Crystal record: Sn2Ge4Se2Te3S (Cm)

This crystal was derived from SnGe2SeTe2 (Cm; itself made from GeTe by substitution) by replacing 25% of the Te by S in an ordered pattern.

We optimised the atoms and lattice with plane-wave PBEsol, keeping the symmetry. For comparison we relaxed it with the hybrid HSE06 and the machine-learned potential MACE-MPA-0.

Computing times, on virtual CPUs of a shared AMD EPYC server
Method | k-points | One run
PBEsol | 7×7×7 | 3.4 min on 2 CPUs
r2SCAN | 7×7×7 | 2.7 min on 2 CPUs
HSE06 | 7×7×7 | 2.8 min on 16 CPUs
MACE-MPA-0 | n/a | under 1 s on 1 CPU
One run is the wall time to compute the 12-atom cell from scratch, at fixed geometry with those k-points, plus any analysis of its bands, orbitals and charges, which differs between methods.

Spin-orbit coupling is left out of the properties listed below, though the crystal holds Te. The formation energy's elemental references include the S8 molecule.

Band gap (eV): PBEsol gives 0.06, HSE06 gives 0.44
Formation energy (eV/atom): PBEsol gives −0.218, HSE06 gives −0.163, MACE-MPA-0 gives −0.221
Volume per atom (Å³): PBEsol gives 25.28, HSE06 gives 26.86, MACE-MPA-0 gives 27.49
Bulk modulus (GPa): MACE-MPA-0 gives 31
Harmonic-mean hole mass (m_e): HSE06 gives 0.16

The polar vibrations of monochalcogenides of Ge, Sn or Pb are sensitive to the pseudopotential, the basis and, with a narrow gap or none, the k-mesh. Under one functional, two programs can differ on them by tens of cm⁻¹, and even on whether the cell is stable, so a difference between methods needn't come from the functional. At 0 K, PBEsol finds it unstable, with imaginary vibration at the zone centre (down to 33i cm⁻¹).

The crystal is monoclinic (Cm). Its primitive cell in POSCAR format:
Sn2Ge4Se2Te3S
1.0
0 4.1138 0
-7.1006 0 -0.19
-3.7222 2.0569 10.285
Ge Se Sn S Te
4 2 2 1 3
Direct
0.8273 0.1167 0.3454
0.3259 0.667 0.3481
0.6687 0.3218 0.6626
0.1748 0.8186 0.6504
0.9115 0.5738 0.177
0.4166 0.0678 0.1668
0.9907 0.9716 0.0187
0.4865 0.4768 0.0269
0.7652 0.7585 0.4695
0.2595 0.2469 0.4809
0.6007 0.9167 0.7986
0.0936 0.4169 0.8129

Sn has 3 Se at 2.81 to 2.85 and 3 Te at 3.24 to 3.33 Å.